Magnetic moments of Dy3Fe2Si7 (Cmmm)

The starting structure is Materials Project mp-1212851.

VASP relaxed the atoms and the lattice in PBE, with PBE PAW potentials (Si, Fe_pv, Dy_3), a 520 eV cutoff, Gaussian smearing of 0.1 eV and 7×7×7 k-points along the computed cell's own vectors. The spins are collinear and spin–orbit coupling is left out, so no moment has an orbital part. An atom's moment is the part within a sphere round it, so the atoms' moments needn't add up to the cell's.

Computing times, on virtual CPUs of a shared server
Method | k-points | Work | Runs | Total CPU time
PBE (VASP) | 7×7×7 | 1 cell of 12 atoms, relaxed | 7 | 4.4 h
A total includes any relaxation, mostly from another method's geometry, and further runs for band edges, spin states, other properties or references, whose cells and meshes can differ.

A machine-learned potential finds that the relaxed structure, once disturbed, distorts and gains about 14 meV per atom or more. The 4f electrons of Dy are frozen in the core, as in Dy³⁺, so no computed moment includes theirs. By Hund's rules the free ion has 10 μB, from spin and orbit together, and a crystal's field can lower that. The PBE formation energy is against the pure elements, each relaxed by the same method, and has no fitted corrections. In a test on known compounds, such values lay typically 0.05 eV per atom from measured enthalpies, and over 0.18 in one case of ten. It doesn't show whether the crystal is stable against other compounds.

The crystal is orthorhombic, Cmmm (No. 65), with a = 4.010 Å, b = 24.514 Å, c = 4.086 Å. These and the sites are of the conventional cell, and the computed one has 12 atoms.

Element | Site | Position | Spin moment in PBE, without the 4f electrons of Dy (μB)
Si | 4i | 0, 0.4112, 0 | 0.00
Si | 4i | 0, 0.2200, 0 | 0.00
Si | 4j | 0, 0.0892, 1/2 | 0.00
Si | 2c | 0, 1/2, 1/2 | 0.00
Fe | 4i | 0, 0.1273, 0 | 0.00
Dy | 4j | 0, 0.3154, 1/2 | 0.00
Dy | 2a | 0, 0, 0 | 0.00

Property | Method and value
Net spin moment of the 12-atom cell, without the 4f electrons of Dy | PBE gives 0.00 μB
Formation energy | PBE gives −0.617 eV/atom
Volume | PBE gives 16.74 Å³ per atom

In PBE the state given has no atom with a moment of 0.1 μB or more, and no gap or one of under 0.1 eV. Its spins started with sizes of 3 μB on Fe. The crystal was first relaxed from a start with parallel spins, and two other patterns of signs were then tried at that geometry. Both ended with much the same moments as the first. An order that wasn't tried may lie lower. The relaxation kept the symmetry of the atoms and their starting spins. Any distortions of under 0.02 Å were then averaged out. The crystal started in the space group Amm2 and ended in Cmmm.